Crystal record: Sn6S3Te2Se (Cm)

Sn6S3Te2Se was built from Ge2STe (Cm; itself made from GeTe by substitution) by replacing Ge by Sn, then replacing 33.3% of the Te by Se in an ordered pattern.

How was it computed?
PBEsol: plane-wave DFT (our DFT code), gave the structure
HSE06: hybrid DFT (our DFT code), relaxed for itself

Computing times, on virtual CPUs of a shared AMD EPYC server
Method | k-points | One run
PBEsol (our DFT code) | 4×4×4 | 61 s on 1 CPU
r2SCAN (our DFT code) | 4×4×4 | 60 s on 1 CPU
HSE06 (our DFT code) | 2×2×2 | 70 s on 1 CPU
HSE06 (VASP) | 2×2×2 | not given
One run is the wall time to compute the 12-atom cell from scratch, at fixed geometry with those k-points, plus any analysis of its bands, orbitals and charges, which differs between methods. Semilocal runs correct the energies, forces and stresses of HSE06 (our DFT code) and HSE06 (VASP) for a coarse k-mesh, and a single run's time leaves them out.

Spin-orbit coupling is left out of the properties listed below, though the crystal holds Te. The formation energy's elemental references include the S8 molecule. The HSE06 k-mesh is coarse, which can put its gap about 0.1 eV off.

Where are the atoms?
The crystal is monoclinic (Cm). Its primitive cell in fractional coordinates:
a, b, c = 7.27, 7.33, 7.33 Å; α, β, γ = 120.25°, 99.79°, 99.79°
S 0.2513 0.7233 0.7233
S 0.2462 0.0529 0.4086
S 0.2462 0.4086 0.0529
Sn 0.0082 0.0119 0.0119
Sn 0.0177 0.3284 0.651
Sn 0.0177 0.651 0.3284
Sn 0.4696 0.4726 0.4726
Sn 0.4695 0.8232 0.1468
Sn 0.4695 0.1468 0.8232
Se 0.7492 0.2295 0.2295
Te 0.7459 0.5668 0.8959
Te 0.7459 0.8959 0.5668

What does the calculation predict?
Property | PBEsol | HSE06
Band gap (eV) | n/a | 0.41
Formation energy (eV/atom) | −0.391 | −0.316
Volume per atom (Å³) | 26.43 | 28.72
Bulk modulus (GPa) | 47 | n/a

BLYP in the program VASP disagrees on the volume per atom, giving 33.20 Å³. The machine-learned potential PET-MAD-S 1.6 disagrees on the bulk modulus, giving 27 GPa. mBEEF in the program VASP has no result, as its relaxation didn't settle in 14 steps. The hybrid PBE0 in the program VASP has no result, as its relaxation didn't settle in 14 steps.

What is known of its stability?
The polar vibrations of monochalcogenides of Ge, Sn or Pb are sensitive to the pseudopotential, the basis and, with a narrow gap or none, the k-mesh. Under one functional, two programs can differ on them by tens of cm⁻¹, and even on whether the cell is stable, so a difference between methods needn't come from the functional. At 0 K, PBEsol finds no imaginary vibration at the zone centre. Its PBEsol energy of mixing from Sn2STe and Sn2SSe in the Cm structure is +5 meV/atom.